Relaxed structures: Au2Cu3InSn6

Films of Au2Cu3InSn6 with (10-10) faces were cut to different thicknesses. Each has the bulk's composition, and bare surfaces. The in-plane lattice was held at the bulk's, and all atoms relaxed.

Au2Cu3InSn6 (P-3m1), relaxed in PBEsol:
{"group": "P-3m1", "cell": {"a": 4.301, "c": 15.851}, "sites": [["Au", "2c", 0, 0, 0.3366], ["Cu", "1b", 0, 0, 0.5], ["Cu", "2c", 0, 0, 0.1704], ["In", "1a", 0, 0, 0], ["Sn", "2d", "1/3", "2/3", 0.1081], ["Sn", "2d", "1/3", "2/3", 0.4269], ["Sn", "2d", "1/3", "2/3", 0.7521]]}

The (10-10) surface of Au2Cu3InSn6 (P-3m1), 3.7 Å film, relaxed in r2SCAN:
12
Lattice="4.3204 0 0 0 16.0047 0 0 0 15.4828" pbc="T T F"
Sn 0 1.719 6.616
Sn 0 12.129 6.603
Sn 0 6.748 6.886
In 2.16 0 7.741
Cu 2.16 8.002 7.741
Au 2.16 10.691 7.703
Cu 2.16 13.312 7.704
Cu 2.16 2.693 7.779
Au 2.16 5.314 7.78
Sn 0 9.257 8.597
Sn 0 3.876 8.88
Sn 0 14.285 8.867

The (10-10) surface of Au2Cu3InSn6 (P-3m1), 3.7 Å film, relaxed in PBEsol:
12
Lattice="4.3009 0 0 0 15.8492 0 0 0 15.4828" pbc="T T F"
Sn 0 1.688 6.622
Sn 0 12.001 6.607
Sn 0 6.668 6.892
In 2.15 0 7.741
Cu 2.15 7.925 7.741
Au 2.15 10.583 7.683
Cu 2.15 13.181 7.701
Cu 2.15 2.668 7.781
Au 2.15 5.266 7.799
Sn 0 9.181 8.591
Sn 0 3.848 8.875
Sn 0 14.161 8.861

The (10-10) surface of Au2Cu3InSn6 (P-3m1), 7.4 Å film, relaxed in r2SCAN:
24
Lattice="4.3204 0 0 0 16.0047 0 0 0 19.2069" pbc="T T F"
Sn 0 1.512 6.18
Sn 0 12.157 6.656
Sn 0 6.687 7.068
Cu 2.16 2.51 7.533
In 2.16 15.857 7.457
Au 2.16 10.639 7.669
Au 2.16 5.228 7.984
Cu 2.16 13.217 8.047
Cu 2.16 7.909 8.094
Sn 0 3.557 8.554
Sn 0 9.361 8.695
Sn 0 14.403 8.947
Sn 2.16 1.602 10.26
Sn 2.16 6.644 10.512
Sn 2.16 12.448 10.653
Cu 0 8.096 11.113
Cu 0 2.787 11.16
Au 0 10.776 11.223
Au 0 5.366 11.538
Cu 0 13.494 11.674
In 0 0.148 11.75
Sn 2.16 9.317 12.139
Sn 2.16 3.848 12.551
Sn 2.16 14.493 13.027

The (10-10) surface of Au2Cu3InSn6 (P-3m1), 7.4 Å film, relaxed in PBEsol:
24
Lattice="4.3009 0 0 0 15.8492 0 0 0 19.2069" pbc="T T F"
Sn 0 1.554 6.241
Sn 0 12.087 6.792
Sn 0 6.638 7.068
In 2.15 15.649 7.262
Cu 2.15 2.5 7.576
Au 2.15 10.579 7.774
Au 2.15 5.187 7.965
Cu 2.15 7.87 8.058
Cu 2.15 13.167 8.06
Sn 0 3.567 8.647
Sn 0 9.263 8.76
Sn 0 14.432 9.037
Sn 2.15 1.417 10.17
Sn 2.15 6.586 10.447
Sn 2.15 12.282 10.56
Cu 0 2.682 11.147
Cu 0 7.979 11.149
Au 0 10.662 11.242
Au 0 5.271 11.433
Cu 0 13.349 11.631
In 0 0.2 11.945
Sn 2.15 9.211 12.139
Sn 2.15 3.763 12.415
Sn 2.15 14.295 12.966

The (10-10) surface of Au2Cu3InSn6 (P-3m1), 11.2 Å film, relaxed in r2SCAN:
36
Lattice="4.3204 0 0 0 16.0047 0 0 0 22.9311" pbc="T T F"
Sn 0 1.794 6.426
Sn 0 6.762 6.741
Sn 0 12 6.801
In 2.16 15.908 7.423
Cu 2.16 2.661 7.695
Au 2.16 5.353 7.875
Cu 2.16 7.951 7.898
Au 2.16 10.604 7.948
Cu 2.16 13.243 7.896
Sn 0 3.864 8.809
Sn 0 9.134 8.89
Sn 0 14.32 8.941
Sn 2.16 1.594 10.118
Sn 2.16 6.773 10.347
Sn 2.16 12.17 10.389
Cu 0 2.701 11.309
Au 0 10.648 11.414
In 0 0 11.466
Au 0 5.357 11.517
Cu 0 8.002 11.466
Cu 0 13.304 11.622
Sn 2.16 3.835 12.543
Sn 2.16 9.232 12.584
Sn 2.16 14.41 12.813
Sn 0 1.685 13.99
Sn 0 6.87 14.041
Sn 0 12.14 14.122
Cu 2.16 2.762 15.035
Au 2.16 5.401 14.983
Cu 2.16 8.053 15.034
Au 2.16 10.652 15.056
Cu 2.16 13.343 15.236
In 2.16 0.097 15.508
Sn 0 4.005 16.13
Sn 0 9.243 16.19
Sn 0 14.211 16.506

The (10-10) surface of Au2Cu3InSn6 (P-3m1), 11.2 Å film, relaxed in PBEsol:
36
Lattice="4.3009 0 0 0 15.8492 0 0 0 22.9311" pbc="T T F"
Sn 0 1.809 6.484
Sn 0 6.719 6.772
Sn 0 11.903 6.804
In 2.15 15.754 7.373
Cu 2.15 2.678 7.721
Au 2.15 5.314 7.868
Cu 2.15 7.905 7.91
Au 2.15 10.521 7.941
Cu 2.15 13.14 7.884
Sn 0 3.882 8.885
Sn 0 9.083 8.933
Sn 0 14.214 8.958
Sn 2.15 1.555 10.092
Sn 2.15 6.706 10.335
Sn 2.15 12.059 10.365
Cu 0 2.657 11.331
Au 0 10.556 11.422
In 0 0 11.466
Au 0 5.293 11.509
Cu 0 7.925 11.466
Cu 0 13.192 11.6
Sn 2.15 3.791 12.566
Sn 2.15 9.144 12.596
Sn 2.15 14.295 12.839
Sn 0 1.635 13.973
Sn 0 6.766 13.998
Sn 0 11.967 14.047
Cu 2.15 2.709 15.047
Au 2.15 5.328 14.99
Cu 2.15 7.944 15.022
Au 2.15 10.535 15.063
Cu 2.15 13.171 15.211
In 2.15 0.095 15.558
Sn 0 3.946 16.127
Sn 0 9.131 16.159
Sn 0 14.04 16.447
